Relaxed structures: TiCo2NiSi2

One point defect at a time was put into TiCo2NiSi2: Ni-on-Ti antisite; Co vacancy (4-fold site). The perfect cell has 24 atoms. Its lattice was held, and the atoms relaxed.

A neutral Ni-on-Ti antisite in TiCo2NiSi2 (Pmn21), 24-atom cell, relaxed in r2SCAN (doubtful: the result may have an error that comes from the set-up or the analysis):
24
Lattice="-3.6116 5.8127 0 -3.6116 -5.8127 0 3.6116 0 6.7812" pbc="T T T"
Co -3.55 -3.516 0.425
Co -3.673 2.296 0.425
Si -3.674 0.047 0.925
Si 0.062 0.047 0.925
Ni -5.417 -1.736 1.155
Ni -1.806 -1.618 1.213
Ti -1.806 1.404 2.09
Ni -1.806 -4.494 2.236
Si -3.511 -2.721 2.526
Si -3.713 3.092 2.526
Co -3.585 -0.549 3.047
Co -0.027 -0.549 3.047
Co -1.806 3.528 3.731
Co -1.806 -2.217 3.908
Si 1.806 0.061 4.172
Si -1.806 0.072 4.288
Ni -3.632 1.691 4.507
Ni 0.02 1.691 4.507
Ti 0.027 -1.369 5.525
Ti -0.027 4.443 5.525
Si -1.806 2.599 5.802
Si -1.806 -3.177 5.981
Co 1.806 0.482 6.425
Co -1.806 0.491 6.462

A neutral Ni-on-Ti antisite in TiCo2NiSi2 (Pmn21), 24-atom cell, relaxed in PBEsol (doubtful: the result may have an error that comes from the set-up or the analysis):
24
Lattice="-3.6093 5.7672 0 -3.6093 -5.7672 0 3.6093 0 6.7735" pbc="T T T"
Co -3.549 -3.49 0.422
Co -3.67 2.277 0.422
Si -3.669 0.033 0.922
Si 0.06 0.033 0.922
Ni -5.414 -1.715 1.158
Ni -1.805 -1.606 1.204
Ti -1.805 1.384 2.079
Ni -1.805 -4.449 2.221
Si -3.51 -2.712 2.527
Si -3.709 3.056 2.527
Co -3.583 -0.541 3.046
Co -0.026 -0.541 3.046
Co -1.805 3.497 3.722
Co -1.805 -2.206 3.902
Si 1.805 0.069 4.163
Si -1.805 0.081 4.28
Ni -3.628 1.668 4.523
Ni 0.019 1.668 4.523
Ti 0.025 -1.347 5.509
Ti -0.025 4.42 5.509
Si -1.805 2.601 5.807
Si -1.805 -3.14 5.979
Co 1.805 0.474 6.413
Co -1.805 0.487 6.453

A neutral Co vacancy (4-fold site) in TiCo2NiSi2 (Pmn21), 24-atom cell, relaxed in r2SCAN:
23
Lattice="-3.6116 5.8127 0 -3.6116 -5.8127 0 3.6116 0 6.7812" pbc="T T T"
Co -3.597 -3.534 0.441
Co -3.626 2.279 0.441
Si -3.581 -0.036 0.872
Si -0.031 -0.036 0.872
Ni -1.806 -1.6 1.054
Ni -5.417 -1.68 1.206
Ti -1.806 1.449 2.042
Ti -1.806 -4.418 2.128
Si -3.597 -2.578 2.512
Si -3.626 3.234 2.512
Co -3.637 -0.453 3.102
Co 0.025 -0.453 3.102
Co -1.806 3.624 3.85
Co -1.806 -2.274 3.863
Si -1.806 0.094 4.258
Si 1.806 0.086 4.359
Ni -3.604 1.74 4.48
Ni -0.008 1.74 4.48
Ti -0.169 -1.506 5.525
Ti 0.169 4.307 5.525
Si -1.806 -3.56 5.906
Si -1.806 2.628 5.883
Co -1.806 0.461 6.478

A neutral Co vacancy (4-fold site) in TiCo2NiSi2 (Pmn21), 24-atom cell, relaxed in PBEsol:
23
Lattice="-3.6093 5.7672 0 -3.6093 -5.7672 0 3.6093 0 6.7735" pbc="T T T"
Co -3.582 -3.497 0.437
Co -3.636 2.271 0.437
Si -3.568 -0.028 0.849
Si -0.041 -0.028 0.849
Ni -1.805 -1.581 1.095
Ni -5.414 -1.657 1.183
Ti -1.805 1.442 2.028
Ti -1.805 -4.43 2.148
Si -3.59 -2.577 2.513
Si -3.628 3.19 2.513
Co -3.64 -0.448 3.083
Co 0.03 -0.448 3.083
Co -1.805 3.58 3.823
Co -1.805 -2.267 3.861
Si -1.805 0.097 4.239
Si 1.805 0.068 4.405
Ni -3.604 1.707 4.494
Ni -0.005 1.707 4.494
Ti -0.169 -1.474 5.505
Ti 0.169 4.293 5.505
Si -1.805 -3.511 5.926
Si -1.805 2.638 5.87
Co -1.805 0.472 6.462
